Relaxed structures: Pb5S2Se3

In Pb5S2Se3, one Pb atom in 15 (next to 6 Se) was replaced by Al or In. All runs used one cell of 30 atoms, in which the atoms and the lattice relaxed.

Pb5S2Se3 (C2/m), relaxed in PBEsol:
{"group": "C2/m", "cell": {"a": 7.366, "b": 4.261, "c": 17.57, "beta": 97.96}, "sites": [["Pb", "2a", 0, 0, 0], ["Pb", "4i", 0.1027, 0.5, 0.8091], ["Pb", "4i", 0.2009, 0, 0.603], ["S", "4i", 0.1987, 0.5, 0.0956], ["Se", "2d", 0, 0.5, 0.5], ["Se", "4i", 0.0983, 0, 0.2941]]}

Al substituting for Pb (next to 6 Se) in Pb5S2Se3 (C2/m), 1 in 15, relaxed in PBEsol:
30
Lattice="6.3542 -3.6865 -0.0048 0.0069 -7.3611 -0.0187 -0.0148 2.4095 -17.1094" pbc="T T T"
Pb 6.345 -8.638 -17.112
Pb 4.226 -4.955 -17.093
Pb 2.108 -1.273 -17.096
S 2.108 -3.714 -15.44
S -0.009 -0.032 -15.432
S 4.23 -7.411 -15.344
Pb 2.1 -6.164 -13.792
Pb 0.005 -2.481 -13.785
Pb 4.226 -2.516 -13.774
Se 6.095 -8.47 -11.879
Se 4.231 -5.238 -11.872
Se 2.365 -1.106 -11.861
Al 4.233 -7.392 -10.34
Pb 2.117 -3.711 -10.327
Pb 6.342 -3.713 -10.324
Se 2.375 -6.319 -8.796
Se 6.089 -6.322 -8.795
Se 4.228 -2.182 -8.784
Pb 0.02 -4.936 -6.88
Pb 4.234 -4.89 -6.887
Pb 2.092 -1.258 -6.869
Se 4.236 -7.371 -5.211
Se 2.115 -3.708 -5.082
Se -0.003 -0.025 -5.074
Pb 2.126 -6.145 -3.297
Pb 6.35 -6.149 -3.295
Pb 4.234 -2.451 -3.299
S 0.009 -4.918 -1.646
S 4.237 -4.912 -1.647
S 2.112 -1.238 -1.635

In substituting for Pb (next to 6 Se) in Pb5S2Se3 (C2/m), 1 in 15, spin-polarized, relaxed in PBEsol:
30
Lattice="6.3773 -3.6744 -0.0025 0 -7.3488 -0.0049 0 2.4379 -17.302" pbc="T T T"
Pb 4.252 -4.921 -17.291
Pb 2.137 -1.231 -17.299
Pb 6.366 -1.231 -17.299
S 4.251 -7.358 -15.592
S 2.127 -3.684 -15.639
S 6.376 -3.684 -15.639
Pb 2.103 -6.122 -13.981
Pb 4.251 -2.486 -13.976
Pb 0.023 -2.448 -13.978
Se 4.251 -4.995 -12.152
Se 6.298 -8.535 -12.149
Se 2.205 -1.186 -12.144
In 4.251 -7.355 -10.444
Pb 2.129 -3.68 -10.439
Pb 6.374 -3.68 -10.439
Se 2.209 -6.18 -8.725
Se 6.294 -6.18 -8.725
Se 4.251 -2.364 -8.719
Pb 0.025 -4.914 -6.902
Pb 4.251 -4.868 -6.906
Pb 2.1 -1.239 -6.9
Se 4.251 -7.355 -5.158
Se 2.126 -3.685 -5.096
Se 0 -0.011 -5.093
Pb 2.138 -6.13 -3.314
Pb 6.366 -6.13 -3.314
Pb 4.252 -2.433 -3.323
S 0.008 -4.906 -1.654
S 4.251 -4.902 -1.655
S 2.118 -1.231 -1.651
